Relaxed structures: BaAl2ZrO6

Hydrostatic pressure was applied to BaAl2ZrO6. The atoms and the lattice relaxed at each pressure.

BaAl2ZrO6 (R32), at 2 GPa, relaxed in PBE (Quantum ESPRESSO):
{"group": "R32", "cell": {"a": 5.382, "c": 13.247}, "sites": [["Al", "6c", 0, 0, 0.2549], ["Ba", "3a", 0, 0, 0], ["O", "9d", 0, 0.4663, 0], ["O", "9e", 0, 0.6148, 0.5], ["Zr", "3b", 0, 0, 0.5]]}

BaAl2ZrO6 (R32), at 4 GPa, relaxed in PBE (Quantum ESPRESSO):
{"group": "R32", "cell": {"a": 5.364, "c": 13.18}, "sites": [["Al", "6c", 0, 0, 0.2545], ["Ba", "3a", 0, 0, 0], ["O", "9d", 0, 0.4665, 0], ["O", "9e", 0, 0.6136, 0.5], ["Zr", "3b", 0, 0, 0.5]]}

BaAl2ZrO6 (R32), at 6 GPa, relaxed in PBE (Quantum ESPRESSO):
{"group": "R32", "cell": {"a": 5.347, "c": 13.118}, "sites": [["Al", "6c", 0, 0, 0.2542], ["Ba", "3a", 0, 0, 0], ["O", "9d", 0, 0.4668, 0], ["O", "9e", 0, 0.6124, 0.5], ["Zr", "3b", 0, 0, 0.5]]}
